Orthorhombic HfTaO4 from first principles

HfTaO4 was modelled from HfZrO4 (R-3m; itself made from ZrO2 by substitution) by replacing Zr by Ta, then relaxing it anew from a structure of space group Cmmm.

How was it computed?
The geometry is from PBE (VASP, 520 eV cutoff) under symmetry constraints. Values from the machine-learned potential MACE-MPA-0 follow a separate relaxation.

Computing times, on virtual CPUs of a shared server
Method | k-points | One run
PBE (VASP) | 8×8×13 | 2.4 min on 1 CPU
TPSS (VASP) | 8×8×13 | 5.5 min on 2 CPUs
MACE-MPA-0 | n/a | under 1 s on 1 CPU
One run is the wall time to compute the 6-atom cell from scratch, at fixed geometry with those k-points, plus any analysis of its bands, orbitals and charges, which differs between methods.

A machine-learned potential finds that this structure, once disturbed, distorts and gains at least 17 meV per atom. The density of states is a broadened average over interpolated bands, and can be 20% or more from the value at the Fermi level itself.

Where are the atoms?
The crystal is orthorhombic (Cmmm). Its primitive cell in JSON:
{"lattice_angstrom": [[3.486, -3.4183, 0.0], [3.486, 3.4183, 0.0], [0.0, 0.0, 3.1216]], "species": ["O", "O", "O", "O", "Ta", "Hf"], "fractional": [[0.1987, 0.1987, 0.0], [0.298, 0.702, 0.5], [0.702, 0.298, 0.5], [0.8013, 0.8013, 0.0], [0.0, 0.0, 0.5], [0.5, 0.5, 0.0]]}

What does the calculation predict?
Property | PBE | MACE-MPA-0
Formation energy (eV/atom) | −3.006 | −3.192
Volume per atom (Å³) | 12.40 | 12.36
Bulk modulus (GPa) | n/a | 223
Density of states at E_F (states/eV per atom) | 0.44 | n/a

It has no band gap in PBE, and the states at the Fermi level are mainly Ta d and Hf d.

What is known of its stability?
At 0 K, MACE-MPA-0 finds it unstable, with imaginary vibration in a supercell of 48 atoms (down to 64i cm⁻¹).